Relaxed structures: In2AlP3

In In2AlP3, one P atom in 12 (next to 1 Al and 3 In) was replaced by S or Ge. All runs used one cell of 24 atoms, in which the atoms and the lattice relaxed.

S substituting for P (next to 1 Al and 3 In) in In2AlP3 (P3m1), 1 in 12, relaxed in PBE (Quantum ESPRESSO):
{"group": "P3m1", "cell": {"a": 8.225, "c": 10.104}, "sites": [["Al", "1a", 0, 0, 0.0034], ["Al", "3d", 0.5004, 0.0008, 0.0034], ["In", "1b", "1/3", "2/3", 0.6681], ["In", "1c", "2/3", "1/3", 0.3263], ["In", "3d", 0.1666, 0.3331, 0.3237], ["In", "3d", 0.346, 0.173, 0.6705], ["P", "1b", "1/3", "2/3", 0.4149], ["P", "1c", "2/3", "1/3", 0.0691], ["P", "3d", 0.004, 0.502, 0.7678], ["P", "3d", 0.1662, 0.3325, 0.0669], ["P", "3d", 0.3318, 0.1659, 0.4177], ["S", "1a", 0, 0, 0.7683]]}

Ge substituting for P (next to 1 Al and 3 In) in In2AlP3 (P3m1), 1 in 12, spin-polarized, relaxed in PBE (Quantum ESPRESSO):
{"group": "P3m1", "cell": {"a": 8.203, "c": 10.205}, "sites": [["Al", "1a", 0, 0, 0.0118], ["Al", "3d", 0.0002, 0.5001, 0.9994], ["Ge", "1a", 0, 0, 0.7719], ["In", "1b", "1/3", "2/3", 0.6755], ["In", "1c", "2/3", "1/3", 0.3184], ["In", "3d", 0.1683, 0.3365, 0.327], ["In", "3d", 0.3351, 0.1675, 0.6656], ["P", "1b", "1/3", "2/3", 0.4238], ["P", "1c", "2/3", "1/3", 0.0655], ["P", "3d", 0.1682, 0.3365, 0.073], ["P", "3d", 0.3363, 0.1682, 0.4145], ["P", "3d", 0.5008, 0.0016, 0.7648]]}
